Relaxed structures: AgCu3Al2

One point defect at a time was put into AgCu3Al2: Cu vacancy (site 3 of 3); Ag vacancy. The perfect cell has 54 atoms. Its lattice was held, and the atoms relaxed.

A neutral Cu vacancy (site 3 of 3) in AgCu3Al2 (P3m1), 54-atom cell, relaxed in r2SCAN:
{"group": "R3m", "cell": {"a": 8.25, "c": 37.772}, "sites": [["Ag", "9b", 0.221, 0.1105, 0.6632], ["Ag", "9b", 0.2219, 0.4437, 0.6656], ["Ag", "9b", 0.2222, 0.1111, 0.3332], ["Al", "9b", 0.1098, 0.5549, 0.8876], ["Al", "9b", 0.1106, 0.2211, 0.8858], ["Al", "9b", 0.1109, 0.2218, 0.7266], ["Al", "9b", 0.111, 0.2219, 0.5545], ["Al", "9b", 0.111, 0.2219, 0.3947], ["Al", "9b", 0.1111, 0.2221, 0.0606], ["Cu", "3a", 0, 0, 0.1138], ["Cu", "3a", 0, 0, 0.2739], ["Cu", "3a", 0, 0, 0.448], ["Cu", "3a", 0, 0, 0.7805], ["Cu", "3a", 0, 0, 0.9393], ["Cu", "9b", 0.2194, 0.1097, 0.167], ["Cu", "9b", 0.2204, 0.4408, 0.4996], ["Cu", "9b", 0.2215, 0.443, 0.1668], ["Cu", "18c", 0.0025, 0.3342, 0.7806], ["Cu", "18c", 0.0027, 0.3413, 0.6064]]}

A neutral Cu vacancy (site 3 of 3) in AgCu3Al2 (P3m1), 54-atom cell, relaxed in PBEsol:
{"group": "R3m", "cell": {"a": 8.234, "c": 37.491}, "sites": [["Ag", "9b", 0.2209, 0.1105, 0.6634], ["Ag", "9b", 0.2219, 0.4438, 0.6656], ["Ag", "9b", 0.2221, 0.1111, 0.3333], ["Al", "9b", 0.1099, 0.5549, 0.8876], ["Al", "9b", 0.1106, 0.2211, 0.8859], ["Al", "9b", 0.1107, 0.2214, 0.5549], ["Al", "9b", 0.1108, 0.2217, 0.7263], ["Al", "9b", 0.1111, 0.2221, 0.3943], ["Al", "9b", 0.1111, 0.2221, 0.0603], ["Cu", "3a", 0, 0, 0.1136], ["Cu", "3a", 0, 0, 0.2742], ["Cu", "3a", 0, 0, 0.4478], ["Cu", "3a", 0, 0, 0.7804], ["Cu", "3a", 0, 0, 0.9396], ["Cu", "9b", 0.2195, 0.1097, 0.1669], ["Cu", "9b", 0.2201, 0.4403, 0.4996], ["Cu", "9b", 0.2216, 0.4432, 0.1667], ["Cu", "18c", 0.0023, 0.3412, 0.6067], ["Cu", "18c", 0.0024, 0.3342, 0.7805]]}

A neutral Ag vacancy in AgCu3Al2 (P3m1), 54-atom cell, relaxed in r2SCAN:
{"group": "R3m", "cell": {"a": 8.25, "c": 37.772}, "sites": [["Ag", "3a", 0, 0, 0.2215], ["Ag", "3a", 0, 0, 0.8873], ["Ag", "18c", 0.0076, 0.3409, 0.2213], ["Al", "9b", 0.2211, 0.1106, 0.616], ["Al", "9b", 0.2215, 0.1107, 0.283], ["Al", "9b", 0.2217, 0.4433, 0.6153], ["Al", "9b", 0.2218, 0.1109, 0.7756], ["Al", "9b", 0.2221, 0.111, 0.1091], ["Al", "9b", 0.2221, 0.1111, 0.4425], ["Cu", "3a", 0, 0, 0.0553], ["Cu", "3a", 0, 0, 0.3888], ["Cu", "3a", 0, 0, 0.7218], ["Cu", "9b", 0.1083, 0.5542, 0.3363], ["Cu", "9b", 0.1091, 0.5545, 0.829], ["Cu", "9b", 0.1093, 0.5547, 0.0028], ["Cu", "9b", 0.1095, 0.219, 0.4958], ["Cu", "9b", 0.1096, 0.5548, 0.4956], ["Cu", "9b", 0.1103, 0.2206, 0.0022], ["Cu", "18c", 0.0004, 0.3349, 0.7221]]}

A neutral Ag vacancy in AgCu3Al2 (P3m1), 54-atom cell, relaxed in PBEsol:
{"group": "R3m", "cell": {"a": 8.234, "c": 37.491}, "sites": [["Ag", "3a", 0, 0, 0.2207], ["Ag", "3a", 0, 0, 0.555], ["Ag", "18c", 0.0071, 0.3404, 0.5548], ["Al", "9b", 0.2207, 0.1104, 0.9488], ["Al", "9b", 0.2216, 0.1108, 0.616], ["Al", "9b", 0.2217, 0.4435, 0.9484], ["Al", "9b", 0.2219, 0.1109, 0.1091], ["Al", "9b", 0.2221, 0.111, 0.7759], ["Al", "9b", 0.2221, 0.1111, 0.4426], ["Cu", "3a", 0, 0, 0.0551], ["Cu", "3a", 0, 0, 0.3886], ["Cu", "3a", 0, 0, 0.7219], ["Cu", "9b", 0.1085, 0.5543, 0.6695], ["Cu", "9b", 0.1088, 0.5544, 0.336], ["Cu", "9b", 0.1091, 0.2182, 0.8296], ["Cu", "9b", 0.1091, 0.5546, 0.1626], ["Cu", "9b", 0.1093, 0.5547, 0.8293], ["Cu", "9b", 0.1104, 0.2207, 0.3354], ["Cu", "18c", 0.0004, 0.3348, 0.0554]]}
